Relaxed structures: SiC7

One point defect at a time was put into strained SiC7: Si vacancy; H interstitial. The perfect cell has 32 atoms. Its lattice was held, and the atoms relaxed.

SiC7 (P-42m), under +0.8% of biaxial strain in the (001) plane, relaxed in PBE (GPAW):
{"group": "P-42m", "cell": {"a": 3.842, "c": 3.797}, "sites": [["C", "1b", 0.5, 0.5, 0.5], ["C", "2e", 0, 0.5, 0], ["C", "4n", 0.2676, 0.2676, 0.7667], ["Si", "1c", 0, 0, 0.5]]}

A neutral Si vacancy in SiC7 (P-42m), under +0.8% of biaxial strain in the (001) plane, 32-atom cell, spin-polarized, relaxed in PBE (GPAW):
{"group": "I-42m", "cell": {"a": 7.684, "c": 7.594}, "sites": [["C", "8i", 0.1322, 0.1322, 0.3698], ["C", "8i", 0.1332, 0.1332, 0.8636], ["C", "8i", 0.2458, 0.2458, 0.5013], ["C", "16j", 0.0018, 0.2448, 0.7445], ["C", "16j", 0.1338, 0.3638, 0.6333], ["Si", "2a", 0, 0, 0], ["Si", "4c", 0, 0.5, 0]]}

A neutral H interstitial in SiC7 (P-42m), under +0.8% of biaxial strain in the (001) plane, 32-atom cell, spin-polarized, relaxed in PBE (GPAW):
33
Lattice="-3.842 -3.842 3.7969 3.842 -3.842 3.7969 3.842 3.842 3.7969" pbc="T T T"
C 1.896 -1.898 1.896
C 2.808 -2.8 2.928
C 1.016 -1.001 2.922
C 2.747 1 2.936
C -0.989 -2.73 2.962
C 0.023 -1.864 3.79
C 3.826 -1.887 3.818
C 1.883 0.004 3.807
C 3.763 1.849 3.77
C -1.718 -3.538 4.024
C 1.019 -2.842 4.647
C 2.765 -1.015 4.704
C 1.91 -5.729 5.712
Si -0.022 -3.823 5.706
Si 3.837 -3.828 5.683
C 1.861 -1.991 5.652
C 5.725 -1.866 5.749
Si 3.8 0.013 5.723
C 0.801 -1.293 6.522
C 1.006 -4.844 6.718
C 2.785 -2.819 6.704
C 4.848 -1.002 6.729
H 1.413 -0.543 7.132
C 1.889 -3.833 7.594
C 3.808 -1.899 7.602
C 5.74 0.004 7.588
C 1.048 -6.575 8.547
C 2.771 -4.817 8.47
C 0.993 -2.819 8.483
C 4.856 -2.802 8.508
C 2.808 -1.011 8.504
C 6.644 -1.016 8.464
Si 3.802 -3.835 9.486
